Computed properties of MgZn3Cl8 (C2)

This crystal was derived from ZnCl2 (I-42d) by replacing 25% of the Zn by Mg in an ordered pattern. Relaxed with PBEsol (GPAW) in place of PBEsol (our DFT code), this cell has proportions that differ by 3%, so its geometry is uncertain.

Method
Our DFT code relaxed the cell in PBEsol, with our DFT code's soft PAW datasets, plane waves to 420 eV, Gaussian smearing of 0.02 eV. That geometry also served for the hybrid HSE06 (VASP) and the hybrid DD-r2SCANH (our DFT code). A copy was also relaxed with r2SCAN (our DFT code).

Computing times, on virtual CPUs of a shared Intel Xeon server
Method | k-points | One run
PBEsol (our DFT code) | 4×4×3 | 89 s on 1 CPU
r2SCAN (our DFT code) | 4×4×3 | 3.3 min on 1 CPU
HSE06 (VASP) | 2×2×2 | not given
DD-r2SCANH (our DFT code) | 2×2×2 | 6.2 min on 1 CPU
One run is the wall time to compute the 12-atom cell from scratch, at fixed geometry with those k-points, plus any analysis of its bands, orbitals and charges, which differs between methods. One run of DD-r2SCANH (our DFT code) leaves out the run for its permittivity.

DD-r2SCANH is a dielectric-dependent global hybrid on r2SCAN, whose share of exact exchange is 1/ε∞. By the cell's electronic permittivity in r2SCAN, 1/ε∞ is 37.7%.

Structure
The crystal is monoclinic (C2). Its primitive cell in fractional coordinates:
a, b, c = 6.405, 6.405, 8.052 Å; α, β, γ = 89.98°, 89.98°, 102.36°
Cl 0.8932 0.6358 0.998
Cl 0.3856 0.1442 0.4837
Cl 0.386 0.6429 0.261
Cl 0.8832 0.1244 0.7693
Cl 0.3558 0.1144 0.0163
Cl 0.8642 0.6068 0.502
Cl 0.3756 0.6168 0.7307
Cl 0.8571 0.114 0.239
Mg 0.0026 0.4974 0.75
Zn 0.4969 0.0031 0.25
Zn 0.9952 0.9953 0.0073
Zn 0.5047 0.5048 0.4927

Mg has 4 Cl at 2.35 Å; Zn has 4 Cl at 2.26 to 2.27 Å.

Properties
Property | PBEsol | HSE06 | r2SCAN | DD-r2SCANH
Band gap (eV) | 4.31 | 5.97 | 4.99 | 8.05
Formation energy (eV/atom) | −1.341 | n/a | −1.549 | n/a
Volume per atom (Å³) | 26.89 | n/a | 26.56 | n/a
Mean static permittivity | 4.9 | n/a | 4.7 | n/a
Bulk modulus (GPa) | 6 | n/a | 9 | n/a
Harmonic-mean electron mass (m_e) | 0.465 | n/a | 0.474 | n/a

In PBEsol the gap is direct in this ordered cell; the valence edge is mainly Cl p. In GPAW, PBEsol gives a volume per atom of 26.09 Å³.

Stability
At 0 K, PBEsol finds no imaginary vibration at the zone centre.